Relaxed structures: Al

Shear strain was applied to pure Al between [1-100] and [11-20]. The strain is the decrease of the right angle between them, in hundredths of a radian. Only the atoms relaxed in the strained cells.

Al (P63/mmc), +1.5% shear strain between [1-100] and [11-20], relaxed in PBEsol (our DFT code):
{"group": "P2_1/m", "cell": {"a": 2.822, "b": 4.671, "c": 2.841, "beta": 119.35}, "sites": [["Al", "2e", 0.3334, 0.75, 0.6678]]}

Al (P63/mmc), +1.5% shear strain between [1-100] and [11-20], relaxed in LDA (CP2K):
{"group": "P2_1/m", "cell": {"a": 2.788, "b": 4.629, "c": 2.806, "beta": 119.35}, "sites": [["Al", "2e", 0.3332, 0.75, 0.666]]}

Al (P63/mmc), +3% shear strain between [1-100] and [11-20], relaxed in PBEsol (our DFT code):
{"group": "P2_1/m", "cell": {"a": 2.804, "b": 4.671, "c": 2.841, "beta": 118.71}, "sites": [["Al", "2e", 0.3329, 0.75, 0.6681]]}

Al (P63/mmc), +3% shear strain between [1-100] and [11-20], relaxed in PBE (VASP):
{"group": "P2_1/m", "cell": {"a": 2.819, "b": 4.706, "c": 2.857, "beta": 118.71}, "sites": [["Al", "2e", 0.3335, 0.75, 0.6681]]}

Al (P63/mmc), +3% shear strain between [1-100] and [11-20], relaxed in LDA (CP2K):
{"group": "P2_1/m", "cell": {"a": 2.769, "b": 4.629, "c": 2.806, "beta": 118.71}, "sites": [["Al", "2e", 0.3329, 0.75, 0.6667]]}

Al (P63/mmc), +4.5% shear strain between [1-100] and [11-20], relaxed in PBEsol (our DFT code):
{"group": "P2_1/m", "cell": {"a": 2.785, "b": 4.671, "c": 2.841, "beta": 118.05}, "sites": [["Al", "2e", 0.3328, 0.75, 0.6691]]}

Al (P63/mmc), +4.5% shear strain between [1-100] and [11-20], relaxed in PBE (VASP):
{"group": "P2_1/m", "cell": {"a": 2.801, "b": 4.706, "c": 2.857, "beta": 118.05}, "sites": [["Al", "2e", 0.3329, 0.75, 0.6687]]}

Al (P63/mmc), +4.5% shear strain between [1-100] and [11-20], relaxed in r2SCAN (VASP):
{"group": "P2_1/m", "cell": {"a": 2.766, "b": 4.633, "c": 2.822, "beta": 118.05}, "sites": [["Al", "2e", 0.3324, 0.75, 0.6692]]}

Al (P63/mmc), +4.5% shear strain between [1-100] and [11-20], relaxed in LDA (CP2K):
{"group": "P2_1/m", "cell": {"a": 2.751, "b": 4.629, "c": 2.807, "beta": 118.05}, "sites": [["Al", "2e", 0.3331, 0.75, 0.667]]}
